Relaxed structures: FeRh3Al2

In FeRh3Al2, a fraction x of the Al atoms was replaced by Ga. Every composition used one cell of 12 atoms with 4 of these sites, and the atoms and the lattice relaxed.

Fe2Rh6Al3Ga (I4mm), spin-polarized, relaxed in PBEsol (our DFT code):
{"group": "I4mm", "cell": {"a": 4.187, "c": 17.948}, "sites": [["Al", "2a", 0, 0, 0.3345], ["Al", "2a", 0, 0, 0.6658], ["Al", "2a", 0, 0, 0.8343], ["Fe", "2a", 0, 0, 0.4998], ["Fe", "2a", 0, 0, 0.9998], ["Ga", "2a", 0, 0, 0.1656], ["Rh", "4b", 0, 0.5, 0.0845], ["Rh", "4b", 0, 0.5, 0.2503], ["Rh", "4b", 0, 0.5, 0.4153]]}

Fe2Rh6Al3Ga (I4mm), spin-polarized, relaxed in HSE06 (our DFT code):
{"group": "I4mm", "cell": {"a": 4.219, "c": 17.919}, "sites": [["Al", "2a", 0, 0, 0.3335], ["Al", "2a", 0, 0, 0.6669], ["Al", "2a", 0, 0, 0.8334], ["Fe", "2a", 0, 0, 0.4998], ["Fe", "2a", 0, 0, 0.9999], ["Ga", "2a", 0, 0, 0.1665], ["Rh", "4b", 0, 0.5, 0.0844], ["Rh", "4b", 0, 0.5, 0.2504], ["Rh", "4b", 0, 0.5, 0.4151]]}

FeRh3AlGa (I4/mmm), spin-polarized, relaxed in PBEsol (our DFT code):
{"group": "I4/mmm", "cell": {"a": 4.193, "c": 17.952}, "sites": [["Al", "4e", 0, 0, 0.3345], ["Fe", "2a", 0, 0, 0], ["Fe", "2b", 0, 0, 0.5], ["Ga", "4e", 0, 0, 0.1654], ["Rh", "4d", 0, 0.5, 0.25], ["Rh", "8g", 0, 0.5, 0.0844]]}

FeRh3AlGa (I4/mmm), spin-polarized, relaxed in LDA (VASP):
{"group": "I4/mmm", "cell": {"a": 4.157, "c": 17.84}, "sites": [["Al", "4e", 0, 0, 0.3347], ["Fe", "2a", 0, 0, 0], ["Fe", "2b", 0, 0, 0.5], ["Ga", "4e", 0, 0, 0.1652], ["Rh", "4d", 0, 0.5, 0.25], ["Rh", "8g", 0, 0.5, 0.0842]]}

FeRh3AlGa (I4/mmm), spin-polarized, relaxed in HSE06 (our DFT code):
{"group": "I4/mmm", "cell": {"a": 4.235, "c": 17.865}, "sites": [["Al", "4e", 0, 0, 0.3333], ["Fe", "2a", 0, 0, 0], ["Fe", "2b", 0, 0, 0.5], ["Ga", "4e", 0, 0, 0.1664], ["Rh", "4d", 0, 0.5, 0.25], ["Rh", "8g", 0, 0.5, 0.0839]]}

Fe2Rh6AlGa3 (I4mm), spin-polarized, relaxed in PBEsol (our DFT code):
{"group": "I4mm", "cell": {"a": 4.201, "c": 17.944}, "sites": [["Al", "2a", 0, 0, 0.8346], ["Fe", "2a", 0, 0, 0.4999], ["Fe", "2a", 0, 0, 0.9998], ["Ga", "2a", 0, 0, 0.1652], ["Ga", "2a", 0, 0, 0.335], ["Ga", "2a", 0, 0, 0.6654], ["Rh", "4b", 0, 0.5, 0.0842], ["Rh", "4b", 0, 0.5, 0.2502], ["Rh", "4b", 0, 0.5, 0.4157]]}

Fe2Rh6AlGa3 (I4mm), spin-polarized, relaxed in HSE06 (our DFT code):
{"group": "I4mm", "cell": {"a": 4.251, "c": 17.837}, "sites": [["Al", "2a", 0, 0, 0.8333], ["Fe", "2a", 0, 0, 0.4998], ["Fe", "2a", 0, 0, 0.9999], ["Ga", "2a", 0, 0, 0.1664], ["Ga", "2a", 0, 0, 0.3339], ["Ga", "2a", 0, 0, 0.6666], ["Rh", "4b", 0, 0.5, 0.0831], ["Rh", "4b", 0, 0.5, 0.2503], ["Rh", "4b", 0, 0.5, 0.4165]]}

FeRh3Ga2 (P4/mmm), spin-polarized, relaxed in r2SCAN (our DFT code):
{"group": "P4/mmm", "cell": {"a": 3.001, "c": 8.963}, "sites": [["Fe", "1a", 0, 0, 0], ["Ga", "2g", 0, 0, 0.3311], ["Rh", "1d", 0.5, 0.5, 0.5], ["Rh", "2h", 0.5, 0.5, 0.1676]]}

FeRh3Ga2 (P4/mmm), spin-polarized, relaxed in PBEsol (our DFT code):
{"group": "P4/mmm", "cell": {"a": 2.977, "c": 8.964}, "sites": [["Fe", "1a", 0, 0, 0], ["Ga", "2g", 0, 0, 0.33], ["Rh", "1d", 0.5, 0.5, 0.5], ["Rh", "2h", 0.5, 0.5, 0.168]]}

FeRh3Ga2 (P4/mmm), spin-polarized, relaxed in HSE06 (our DFT code):
{"group": "P4/mmm", "cell": {"a": 3.013, "c": 8.917}, "sites": [["Fe", "1a", 0, 0, 0], ["Ga", "2g", 0, 0, 0.3327], ["Rh", "1d", 0.5, 0.5, 0.5], ["Rh", "2h", 0.5, 0.5, 0.166]]}
